Relaxed structures: Bi3SbSe3

In Bi3SbSe3, one Bi atom in 12 (next to 1 Sb and 5 Se) was replaced by Mg, Ge or As. All runs used one cell of 28 atoms, in which the atoms and the lattice relaxed.

Bi3SbSe3 (P21/m), relaxed in r2SCAN:
{"group": "P2_1/m", "cell": {"a": 8.921, "b": 4.267, "c": 12.151, "beta": 92.3}, "sites": [["Bi", "2e", 0.1407, 0.75, 0.8474], ["Bi", "2e", 0.342, 0.25, 0.1456], ["Bi", "2e", 0.3571, 0.25, 0.619], ["Sb", "2e", 0.3752, 0.25, 0.8763], ["Se", "2e", 0.1326, 0.75, 0.6222], ["Se", "2e", 0.1364, 0.75, 0.1239], ["Se", "2e", 0.4057, 0.25, 0.3734]]}

Bi3SbSe3 (P21/m), relaxed in PBEsol:
{"group": "P2_1/m", "cell": {"a": 8.609, "b": 4.24, "c": 12.049, "beta": 90.17}, "sites": [["Bi", "2e", 0.1223, 0.75, 0.1443], ["Bi", "2e", 0.3565, 0.25, 0.854], ["Bi", "2e", 0.3592, 0.25, 0.3783], ["Sb", "2e", 0.3805, 0.25, 0.1186], ["Se", "2e", 0.1233, 0.75, 0.8789], ["Se", "2e", 0.1279, 0.75, 0.3713], ["Se", "2e", 0.3981, 0.25, 0.6222]]}

Bi3SbSe3 (P21/m), relaxed in r2SCAN+rVV10:
{"group": "P2_1/m", "cell": {"a": 8.696, "b": 4.254, "c": 12.042, "beta": 92.29}, "sites": [["Bi", "2e", 0.1316, 0.75, 0.847], ["Bi", "2e", 0.3474, 0.25, 0.1426], ["Bi", "2e", 0.3524, 0.25, 0.616], ["Sb", "2e", 0.375, 0.25, 0.8763], ["Se", "2e", 0.1215, 0.75, 0.6196], ["Se", "2e", 0.1318, 0.75, 0.1227], ["Se", "2e", 0.4043, 0.25, 0.3743]]}

Mg substituting for Bi (next to 1 Sb and 5 Se) in Bi3SbSe3 (P21/m), 1 in 12, relaxed in r2SCAN:
28
Lattice="0 -8.469 0 9.0008 0 0.0268 -0.4785 4.2345 12.0311" pbc="T T T"
Sb 3.177 -7.409 1.436
Sb 3.177 -3.177 1.436
Se 7.593 -7.405 1.61
Se 7.593 -3.182 1.61
Bi 5.78 -1.059 1.681
Bi 1.103 -5.293 1.79
Bi 1.101 -1.059 1.849
Bi 5.765 -5.293 1.855
Se 1.105 -5.293 4.523
Se 5.221 -5.293 4.591
Se 1.117 -1.059 4.582
Se 5.23 -1.059 4.58
Bi 3.123 -3.177 4.677
Bi 3.123 1.06 4.677
Mg 5.593 -5.293 7.286
Se 3.582 -3.391 7.447
Bi 5.499 -1.059 7.444
Se 3.582 1.274 7.447
Se 7.416 -3.265 7.53
Se 7.416 1.147 7.53
Bi 7.606 -3.184 10.195
Bi 7.606 1.067 10.195
Bi 2.967 -3.177 10.305
Bi 2.967 1.06 10.305
Se 0.422 -1.059 10.441
Se 0.43 3.176 10.522
Sb 5.013 -1.059 10.632
Sb 5.006 3.176 10.634

Mg substituting for Bi (next to 1 Sb and 5 Se) in Bi3SbSe3 (P21/m), 1 in 12, relaxed in PBEsol:
28
Lattice="0 -8.43 0 8.6804 0 0.0937 -0.3716 4.215 11.8941" pbc="T T T"
Sb 3.144 -7.372 1.448
Sb 3.144 -3.165 1.448
Se 7.441 -7.369 1.589
Se 7.441 -3.168 1.589
Bi 1.001 -5.269 1.742
Bi 5.537 -1.054 1.695
Bi 0.995 -1.054 1.809
Bi 5.525 -5.269 1.903
Se 0.951 -5.269 4.485
Se 5.023 -5.269 4.621
Bi 2.945 -3.158 4.615
Se 0.948 -1.054 4.551
Se 5.049 -1.054 4.556
Bi 2.945 1.051 4.615
Mg 5.542 -5.269 7.282
Se 3.526 -3.391 7.408
Bi 5.403 -1.054 7.408
Se 3.526 1.284 7.408
Se 7.317 -3.233 7.497
Se 7.317 1.126 7.497
Bi 2.865 -3.162 10.151
Bi 7.375 -3.17 10.189
Bi 2.865 1.054 10.151
Bi 7.375 1.062 10.189
Se 0.599 -1.054 10.41
Se 0.608 3.161 10.478
Sb 4.951 3.161 10.528
Sb 4.963 -1.054 10.568

Ge substituting for Bi (next to 1 Sb and 5 Se) in Bi3SbSe3 (P21/m), 1 in 12, relaxed in r2SCAN:
28
Lattice="0 -8.4561 0 9.0919 0 0.0648 -0.4476 4.2281 12.2253" pbc="T T T"
Se 8.27 -7.406 1.531
Se 8.27 -3.164 1.531
Sb 3.654 -7.389 1.622
Sb 3.654 -3.181 1.622
Bi 5.713 -1.057 1.647
Bi 0.989 -5.285 1.673
Bi 0.988 -1.057 1.732
Bi 5.725 -5.285 1.771
Se 1.13 -5.285 4.376
Se 1.131 -1.057 4.437
Bi 3.171 -3.176 4.639
Bi 3.171 1.062 4.639
Se 5.259 -1.057 4.85
Se 5.261 -5.285 5.047
Ge 5.327 -5.285 7.533
Bi 5.29 -1.057 7.578
Se 7.145 -3.374 7.73
Se 7.145 1.26 7.73
Se 3.315 -3.297 7.771
Se 3.315 1.183 7.771
Bi 2.787 -3.178 10.442
Bi 7.434 -3.196 10.449
Bi 2.787 1.064 10.442
Bi 7.434 1.082 10.449
Se 0.961 -1.057 10.559
Se 0.943 3.171 10.662
Sb 5.367 3.171 10.861
Sb 5.384 -1.057 10.968

Ge substituting for Bi (next to 1 Sb and 5 Se) in Bi3SbSe3 (P21/m), 1 in 12, relaxed in PBEsol:
28
Lattice="0 -8.4077 0 8.7632 0 0.0442 -0.4567 4.2039 11.8776" pbc="T T T"
Se 7.768 -7.376 1.479
Sb 3.379 -7.323 1.453
Sb 3.379 -3.187 1.453
Se 7.768 -3.133 1.479
Bi 0.898 -5.255 1.65
Bi 5.454 -1.051 1.624
Bi 0.936 -1.051 1.74
Bi 5.509 -5.255 1.879
Se 1.021 -5.255 4.368
Bi 3.044 -3.16 4.545
Se 1.032 -1.051 4.453
Se 5.14 -1.051 4.545
Bi 3.044 1.058 4.545
Se 5.132 -5.255 4.815
Ge 5.29 -5.255 7.441
Se 7.09 -3.349 7.432
Se 3.283 -3.248 7.444
Bi 5.251 -1.051 7.386
Se 3.283 1.146 7.444
Se 7.09 1.247 7.432
Bi 7.229 -3.183 10.167
Bi 2.673 -3.134 10.156
Bi 2.673 1.032 10.156
Bi 7.229 1.081 10.167
Se 0.741 -1.051 10.291
Se 0.772 3.153 10.401
Sb 5.074 3.153 10.356
Sb 5.107 -1.051 10.607

As substituting for Bi (next to 1 Sb and 5 Se) in Bi3SbSe3 (P21/m), 1 in 12, relaxed in r2SCAN:
28
Lattice="0 -8.5353 0 8.9897 0 0.1289 -0.3471 4.2677 12.3041" pbc="T T T"
Sb 3.271 -7.478 1.371
Sb 3.271 -3.192 1.371
Se 7.649 -7.468 1.657
Se 7.649 -3.201 1.657
Bi 1.221 -5.335 1.837
Bi 1.197 -1.067 1.848
Bi 5.825 -1.067 1.871
Bi 5.774 -5.335 1.972
Se 5.457 -1.067 4.544
Se 1.338 -5.335 4.551
Se 5.468 -5.335 4.618
Se 1.346 -1.067 4.562
Bi 3.343 -3.198 4.796
Bi 3.343 1.064 4.796
Se 3.348 -3.11 7.524
Se 3.348 0.976 7.524
Bi 5.269 -1.067 7.715
As 5.739 -5.335 8.007
Se 7.361 -3.476 8.044
Se 7.361 1.342 8.044
Bi 2.996 -3.198 10.643
Bi 2.996 1.064 10.643
Se 0.464 -1.067 10.651
Sb 5.049 -1.067 10.72
Sb 5.071 3.201 10.676
Bi 7.669 -3.217 10.782
Bi 7.669 1.083 10.782
Se 0.505 3.201 10.857

As substituting for Bi (next to 1 Sb and 5 Se) in Bi3SbSe3 (P21/m), 1 in 12, relaxed in PBEsol:
28
Lattice="0 -8.4234 0 8.7257 0 0.0308 -0.4668 4.2117 12.0075" pbc="T T T"
Sb 3.214 -7.369 1.341
Sb 3.214 -3.16 1.341
Se 7.509 -7.372 1.519
Se 7.509 -3.157 1.519
Bi 1.071 -5.265 1.698
Bi 1.065 -1.053 1.771
Bi 5.59 -1.053 1.758
Bi 5.57 -5.265 1.903
Se 1.124 -5.265 4.43
Se 1.149 -1.053 4.5
Se 5.231 -1.053 4.465
Se 5.24 -5.265 4.612
Bi 3.129 -3.176 4.586
Bi 3.129 1.07 4.586
Se 3.238 -3.209 7.395
Se 3.238 1.103 7.395
Bi 5.196 -1.053 7.523
As 5.253 -5.265 7.633
Se 7.063 -3.41 7.649
Se 7.063 1.304 7.649
Bi 2.747 -3.129 10.274
Bi 2.747 1.023 10.274
Bi 7.296 -3.197 10.369
Se 0.468 -1.053 10.444
Bi 7.296 1.091 10.369
Sb 4.859 3.159 10.382
Sb 4.894 -1.053 10.571
Se 0.522 3.159 10.581

As substituting for Bi (next to 1 Sb and 5 Se) in Bi3SbSe3 (P21/m), 1 in 12, relaxed in r2SCAN+rVV10:
28
Lattice="0 -8.4995 0 8.7608 0 0.1569 -0.2972 4.2498 12.1144" pbc="T T T"
Sb 3.192 -7.443 1.406
Sb 3.192 -3.181 1.406
Se 7.495 -7.436 1.63
Se 7.495 -3.188 1.63
Bi 1.117 -5.312 1.835
Bi 5.638 -1.062 1.83
Bi 1.097 -1.062 1.856
Bi 5.593 -5.312 1.963
Se 5.311 -1.062 4.515
Se 1.179 -5.312 4.553
Se 5.32 -5.312 4.628
Se 1.188 -1.062 4.571
Bi 3.199 -3.19 4.742
Bi 3.199 1.065 4.742
Se 3.272 -3.109 7.482
Se 3.272 0.985 7.482
Bi 5.219 -1.062 7.614
As 5.642 -5.312 7.832
Se 7.287 -3.457 7.832
Se 7.287 1.332 7.832
Bi 2.965 -3.179 10.481
Se 0.586 -1.062 10.477
Bi 2.965 1.054 10.481
Sb 5.048 3.187 10.525
Bi 7.535 -3.204 10.581
Sb 5.042 -1.062 10.631
Bi 7.535 1.079 10.581
Se 0.626 3.187 10.66
